Relaxed structures: Cu2Cd

In Cu2Cd, every Cu atom was replaced by Pd or Ag. Each began in the structure of Cu2Cd, and the atoms and the lattice relaxed within its symmetry.

Pd2Cd (P63/mmc), unstable to distortion according to a learned potential, relaxed in PBEsol (VASP):
{"group": "P6_3/mmc", "cell": {"a": 5.191, "c": 17.229}, "sites": [["Cd", "4e", 0, 0, 0.0934], ["Cd", "4f", "1/3", "2/3", 0.656], ["Pd", "4f", "1/3", "2/3", 0.1253], ["Pd", "6g", 0, 0.5, 0], ["Pd", "6h", 0.1638, 0.3276, 0.25]]}

Ag2Cd (P63/mmc), unstable to distortion according to a learned potential, relaxed in PBEsol (VASP):
{"group": "P6_3/mmc", "cell": {"a": 5.488, "c": 17.25}, "sites": [["Ag", "4f", "1/3", "2/3", 0.126], ["Ag", "6g", 0, 0.5, 0], ["Ag", "6h", 0.162, 0.3241, 0.25], ["Cd", "4e", 0, 0, 0.0934], ["Cd", "4f", "1/3", "2/3", 0.6561]]}

Ag2Cd (P63/mmc), held on the lattice of Cu2Cd, relaxed in PBEsol (VASP):
{"group": "P6_3/mmc", "cell": {"a": 4.969, "c": 15.857}, "sites": [["Ag", "4f", "1/3", "2/3", 0.1264], ["Ag", "6g", 0, 0.5, 0], ["Ag", "6h", 0.1615, 0.3231, 0.25], ["Cd", "4e", 0, 0, 0.0925], ["Cd", "4f", "1/3", "2/3", 0.6566]]}
